Relaxed structures: ZrO2

A uniaxial stress strained ZrO2 along [001]. Positive strain is tensile. The atoms and the rest of the lattice relaxed, so that the only stress is the imposed one.

ZrO2 (I41/amd), -1% uniaxial strain along [001], relaxed in PBEsol (VASP):
{"group": "I4_1/amd", "origin": 2, "cell": {"a": 4.014, "c": 10.554}, "sites": [["O", "8e", 0, 0.25, 0.1725], ["Zr", "4b", 0, 0.25, 0.375]]}

ZrO2 (I41/amd), -0.5% uniaxial strain along [001], relaxed in PBEsol (VASP):
{"group": "I4_1/amd", "origin": 2, "cell": {"a": 4.007, "c": 10.607}, "sites": [["O", "8e", 0, 0.25, 0.1731], ["Zr", "4b", 0, 0.25, 0.375]]}

ZrO2 (I41/amd), +0.5% uniaxial strain along [001], relaxed in PBEsol (VASP):
{"group": "I4_1/amd", "origin": 2, "cell": {"a": 3.994, "c": 10.714}, "sites": [["O", "8e", 0, 0.25, 0.1742], ["Zr", "4b", 0, 0.25, 0.375]]}

ZrO2 (I41/amd), +1% uniaxial strain along [001], relaxed in PBEsol (VASP):
{"group": "I4_1/amd", "origin": 2, "cell": {"a": 3.988, "c": 10.767}, "sites": [["O", "8e", 0, 0.25, 0.1748], ["Zr", "4b", 0, 0.25, 0.375]]}

ZrO2 (I41/amd), +1% uniaxial strain along [001], other dimensions held, relaxed in PBEsol (VASP):
{"group": "I4_1/amd", "origin": 2, "cell": {"a": 4.001, "c": 10.767}, "sites": [["O", "8e", 0, 0.25, 0.1747], ["Zr", "4b", 0, 0.25, 0.375]]}
